Relaxed structures: Ti2Nb3N5

Films of Ti2Nb3N5 with (110) faces were cut to different thicknesses. Each has the bulk's composition, and bare surfaces. Indices refer to the conventional cell of the ordered crystal (I4/mmm). On the cubic axes of the simpler crystal in which Ti and Nb aren't told apart, (110) is of the type {100}. The in-plane lattice was held at the bulk's, and all atoms relaxed.

Ti2Nb3N5 (I4/mmm), relaxed in r2SCAN:
{"group": "I4/mmm", "cell": {"a": 3.068, "c": 21.818}, "sites": [["N", "2b", 0, 0, 0.5], ["N", "4e", 0, 0, 0.1011], ["N", "4e", 0, 0, 0.3062], ["Nb", "2a", 0, 0, 0], ["Nb", "4e", 0, 0, 0.2034], ["Ti", "4e", 0, 0, 0.4043]]}

The (110) surface of Ti2Nb3N5 (I4/mmm), 4.3 Å film, relaxed in r2SCAN:
20
Lattice="4.3381 0 0 -2.169 10.909 0 0 0 15.1571" pbc="T T F"
N 0 4.275 6.347
N 2.169 6.634 6.347
N 0 0 6.353
N 2.169 2.202 6.49
N 0 8.707 6.49
Nb 2.169 0 6.632
Ti 0 2.136 6.623
Nb 2.169 4.393 6.642
Nb 0 6.516 6.642
Ti 2.169 8.773 6.623
Nb 0 0 8.525
Ti 2.169 2.136 8.534
Nb 0 4.393 8.515
Nb 2.169 6.516 8.515
Ti 0 8.773 8.534
N 0 2.202 8.668
N 2.169 8.707 8.668
N 2.169 0 8.804
N 2.169 4.275 8.81
N 0 6.634 8.81

The (110) surface of Ti2Nb3N5 (I4/mmm), 4.3 Å film, relaxed in PBEsol:
20
Lattice="4.3154 0 0 -2.1577 10.7998 0 0 0 15.1571" pbc="T T F"
N 0 0 6.381
N 0 4.255 6.378
N 2.158 6.545 6.378
N 2.158 2.169 6.466
N 0 8.631 6.466
Nb 2.158 0 6.628
Ti 0 2.132 6.628
Nb 2.158 4.319 6.625
Nb 0 6.481 6.625
Ti 2.158 8.668 6.628
Nb 0 0 8.529
Ti 2.158 2.132 8.529
Nb 0 4.319 8.532
Nb 2.158 6.481 8.532
Ti 0 8.668 8.529
N 0 2.169 8.691
N 2.158 8.631 8.691
N 2.158 0 8.776
N 2.158 4.255 8.779
N 0 6.545 8.779

The (110) surface of Ti2Nb3N5 (I4/mmm), 6.5 Å film, relaxed in r2SCAN:
30
Lattice="4.3381 0 0 -2.169 10.909 0 0 0 17.3142" pbc="T T F"
N 0 0 6.341
N 0 4.298 6.358
N 2.169 6.611 6.358
N 2.169 2.191 6.467
N 0 8.718 6.467
Nb 2.169 0 6.641
Nb 2.169 4.397 6.637
Nb 0 6.512 6.637
Ti 0 2.133 6.655
Ti 2.169 8.776 6.655
Nb 0 0 8.657
N 2.169 0 8.657
Ti 2.169 2.08 8.657
N 0 2.227 8.657
N 2.169 4.174 8.657
Nb 0 4.45 8.657
Nb 2.169 6.459 8.657
N 0 6.735 8.657
N 2.169 8.682 8.657
Ti 0 8.829 8.657
Nb 2.169 0 10.673
Ti 0 2.133 10.66
Nb 2.169 4.397 10.678
Nb 0 6.512 10.678
Ti 2.169 8.776 10.66
N 2.169 2.191 10.847
N 0 8.718 10.847
N 0 0 10.973
N 0 4.298 10.956
N 2.169 6.611 10.956

The (110) surface of Ti2Nb3N5 (I4/mmm), 6.5 Å film, relaxed in PBEsol:
30
Lattice="4.3154 0 0 -2.1577 10.7998 0 0 0 17.3142" pbc="T T F"
N 0 0 6.359
N 0 4.274 6.367
N 2.158 6.526 6.367
N 2.158 2.163 6.466
N 0 8.636 6.466
Nb 2.158 0 6.644
Nb 2.158 4.318 6.636
Nb 0 6.482 6.636
Ti 0 2.133 6.667
Ti 2.158 8.666 6.667
Nb 0 0 8.657
N 2.158 0 8.657
Ti 2.158 2.078 8.657
N 0 2.203 8.657
N 2.158 4.167 8.657
Nb 0 4.393 8.657
Nb 2.158 6.407 8.657
N 0 6.633 8.657
N 2.158 8.597 8.657
Ti 0 8.722 8.657
Ti 0 2.133 10.647
Ti 2.158 8.666 10.647
Nb 2.158 0 10.67
Nb 2.158 4.318 10.678
Nb 0 6.482 10.678
N 2.158 2.163 10.849
N 0 8.636 10.849
N 0 4.274 10.947
N 2.158 6.526 10.947
N 0 0 10.955

The (110) surface of Ti2Nb3N5 (I4/mmm), 8.6 Å film, relaxed in r2SCAN:
40
Lattice="4.3381 0 0 -2.169 10.909 0 0 0 19.4714" pbc="T T F"
N 0 0 6.258
N 0 4.267 6.284
N 2.169 6.642 6.284
N 2.169 2.18 6.505
N 0 8.729 6.505
Nb 2.169 0 6.624
Ti 0 2.12 6.622
Nb 2.169 4.38 6.603
Nb 0 6.529 6.603
Ti 2.169 8.789 6.622
Nb 0 0 8.524
Nb 0 4.45 8.529
Nb 2.169 6.459 8.529
N 0 2.218 8.616
N 2.169 8.691 8.616
N 2.169 0 8.72
Ti 2.169 2.123 8.684
N 2.169 4.239 8.708
N 0 6.67 8.708
Ti 0 8.786 8.684
N 0 0 10.751
Ti 0 2.123 10.788
N 0 4.239 10.763
N 2.169 6.67 10.763
Ti 2.169 8.786 10.788
Nb 2.169 0 10.948
N 2.169 2.218 10.855
Nb 2.169 4.45 10.942
Nb 0 6.459 10.942
N 0 8.691 10.855
Nb 0 0 12.847
Ti 2.169 2.12 12.85
Ti 0 8.789 12.85
Nb 0 4.38 12.869
Nb 2.169 6.529 12.869
N 0 2.18 12.967
N 2.169 8.729 12.967
N 2.169 0 13.213
N 2.169 4.267 13.187
N 0 6.642 13.187

The (110) surface of Ti2Nb3N5 (I4/mmm), 8.6 Å film, relaxed in PBEsol:
40
Lattice="4.3154 0 0 -2.1577 10.7998 0 0 0 19.4714" pbc="T T F"
N 0 0 6.309
N 0 4.247 6.309
N 2.158 6.553 6.309
N 2.158 2.161 6.498
N 0 8.638 6.498
Nb 2.158 0 6.64
Ti 0 2.131 6.639
Nb 2.158 4.323 6.619
Nb 0 6.477 6.619
Ti 2.158 8.668 6.639
Nb 0 0 8.558
N 0 2.192 8.633
Nb 0 4.382 8.563
Nb 2.158 6.418 8.563
N 2.158 8.608 8.633
N 2.158 0 8.718
Ti 2.158 2.097 8.68
N 2.158 4.208 8.701
N 0 6.592 8.701
Ti 0 8.703 8.68
N 0 0 10.753
Ti 0 2.097 10.791
N 2.158 2.192 10.838
N 0 4.208 10.77
N 2.158 6.592 10.77
N 0 8.608 10.838
Ti 2.158 8.703 10.791
Nb 2.158 0 10.914
Nb 2.158 4.382 10.908
Nb 0 6.418 10.908
Nb 0 0 12.831
Ti 2.158 2.131 12.832
Ti 0 8.668 12.832
Nb 0 4.323 12.852
Nb 2.158 6.477 12.852
N 0 2.161 12.973
N 2.158 8.638 12.973
N 2.158 0 13.163
N 2.158 4.247 13.163
N 0 6.553 13.163
